Crystal record: Cd3ZnTe4 (P3m1)

Cd3ZnTe4 was built from Cd3ZnSe4 (P3m1; itself made from CdSe by substitution) by replacing Se by Te.

How was it computed?
The geometry is from PBE (VASP, 450 eV cutoff) under symmetry constraints. Single-point runs followed with the hybrid HSE06@PBE (GPAW) and MS2 (GPAW). Values from the machine-learned potential PET-OMat-S follow a separate relaxation.

Computing times, on virtual CPUs of a shared server
Method | k-points | One run
PBE (VASP) | 6×6×2 | not given
MS2 (GPAW) | 6×6×2 | 7.5 min on 6 CPUs
HSE06@PBE (GPAW) | 3×3×1 | 93 s on 2 CPUs
PET-OMat-S | n/a | under 1 s on 1 CPU
One run is the wall time to compute the 8-atom cell from scratch, at fixed geometry with those k-points, plus any analysis of its bands, orbitals and charges, which differs between methods.

Spin-orbit coupling is left out of the properties listed below, though the crystal holds Te.

Where are the atoms?
The crystal is trigonal (P3m1). Its primitive cell in extended XYZ format, in Å:
8
Lattice="2.2965 3.9777 0 2.2965 -3.9777 0 0 0 -15.1397" pbc="T T T"
Zn 0 0 -11.36
Te 0 0 -8.673
Te 2.297 1.326 -12.152
Te 0 0 -0.908
Te 2.297 1.326 -4.791
Cd 2.297 1.326 -7.648
Cd 0 0 -3.767
Cd 2.297 1.326 -15.019

Zn has 4 Te at 2.69 to 2.77 Å; Cd has 4 Te at 2.84 to 2.87 Å.

What does the calculation predict?
Band gap (eV): PBE gives 0.58, HSE06@PBE gives 1.32, MS2 gives 0.86
Formation energy (eV/atom): PBE gives −0.440, PET-OMat-S gives −0.450
Volume per atom (Å³): PBE gives 34.58, PET-OMat-S gives 34.64
Bulk modulus (GPa): PBE gives 37, PET-OMat-S gives 36
Harmonic-mean electron mass (m_e): PBE gives 0.059
Harmonic-mean hole mass (m_e): PBE gives 0.16
Shear modulus (GPa): PBE gives 14, PET-OMat-S gives 14

In PBE the gap is direct; the valence edge is mainly Te p; the conduction edge is mainly Te s, Cd s and Zn s.

What is known of its stability?
At 0 K, PBE finds no imaginary vibration at the zone centre.